Relaxed structures: Pb3HgS4

In Pb3HgS4, every Hg atom was replaced by Mg, Zn or Cd. Each began in the structure of Pb3HgS4, and the atoms and the lattice relaxed within its symmetry.

Pb3HgS4 (Pmm2), unstable to distortion according to a learned potential, relaxed in PBEsol (VASP):
{"group": "Pmm2", "cell": {"a": 4.155, "b": 11.523, "c": 4.14}, "sites": [["Hg", "1a", 0, 0, 0.1555], ["Pb", "1b", 0, 0.5, 0.2605], ["Pb", "2h", 0.5, 0.2442, 0.7518], ["S", "1c", 0.5, 0, 0.7717], ["S", "1d", 0.5, 0.5, 0.771], ["S", "2g", 0, 0.2374, 0.2689]]}

Pb3MgS4 (Pmm2), relaxed in PBEsol (VASP):
{"group": "Pmm2", "cell": {"a": 4.108, "b": 11.45, "c": 4.142}, "sites": [["Mg", "1a", 0, 0, 0.1762], ["Pb", "1b", 0, 0.5, 0.2525], ["Pb", "2h", 0.5, 0.2407, 0.7443], ["S", "1c", 0.5, 0, 0.8059], ["S", "1d", 0.5, 0.5, 0.7689], ["S", "2g", 0, 0.226, 0.2539]]}

Pb3ZnS4 (Pmm2), unstable to distortion according to a learned potential, relaxed in PBEsol (VASP):
{"group": "Pmm2", "cell": {"a": 4.092, "b": 11.274, "c": 4.228}, "sites": [["Pb", "1b", 0, 0.5, 0.2504], ["Pb", "2h", 0.5, 0.2382, 0.7291], ["S", "1c", 0.5, 0, 0.8547], ["S", "1d", 0.5, 0.5, 0.7937], ["S", "2g", 0, 0.2165, 0.2602], ["Zn", "1a", 0, 0, 0.1227]]}

Pb3CdS4 (Pmm2), relaxed in PBEsol (VASP):
{"group": "Pmm2", "cell": {"a": 4.135, "b": 11.5, "c": 4.144}, "sites": [["Cd", "1a", 0, 0, 0.1765], ["Pb", "1b", 0, 0.5, 0.2553], ["Pb", "2h", 0.5, 0.2423, 0.7466], ["S", "1c", 0.5, 0, 0.7801], ["S", "1d", 0.5, 0.5, 0.7722], ["S", "2g", 0, 0.2317, 0.2614]]}
